Relaxed structures: GaHg

A uniaxial stress strained GaHg along [001]. Positive strain is tensile. The atoms and the rest of the lattice relaxed, so that the only stress is the imposed one.

GaHg (P213), -2% uniaxial strain along [001], relaxed in PBE (VASP):
{"group": "P2_12_12_1", "cell": {"a": 5.595, "b": 5.768, "c": 5.778}, "sites": [["Ga", "4a", 0.077, 0.3949, 0.5933], ["Hg", "4a", 0.0668, 0.9056, 0.4158]]}

GaHg (P213), -1% uniaxial strain along [001], relaxed in PBE (VASP):
{"group": "P2_12_12_1", "cell": {"a": 5.652, "b": 5.739, "c": 5.74}, "sites": [["Ga", "4a", 0.1582, 0.3444, 0.6533], ["Hg", "4a", 0.1682, 0.1661, 0.1637]]}

GaHg (P213), +1% uniaxial strain along [001], relaxed in PBE (VASP):
{"group": "P2_12_12_1", "cell": {"a": 5.672, "b": 5.679, "c": 5.766}, "sites": [["Ga", "4a", 0.155, 0.3404, 0.6518], ["Hg", "4a", 0.1653, 0.1705, 0.1626]]}

GaHg (P213), +2% uniaxial strain along [001], relaxed in PBE (VASP):
{"group": "P2_12_12_1", "cell": {"a": 5.523, "b": 5.774, "c": 5.823}, "sites": [["Ga", "4a", 0.0684, 0.4027, 0.608], ["Hg", "4a", 0.0603, 0.9135, 0.4007]]}

GaHg (P213), +2% uniaxial strain along [001], other dimensions held, relaxed in PBE (VASP):
{"group": "P2_12_12_1", "cell": {"a": 5.709, "b": 5.709, "c": 5.823}, "sites": [["Ga", "4a", 0.1594, 0.336, 0.6534], ["Hg", "4a", 0.1699, 0.1746, 0.1647]]}
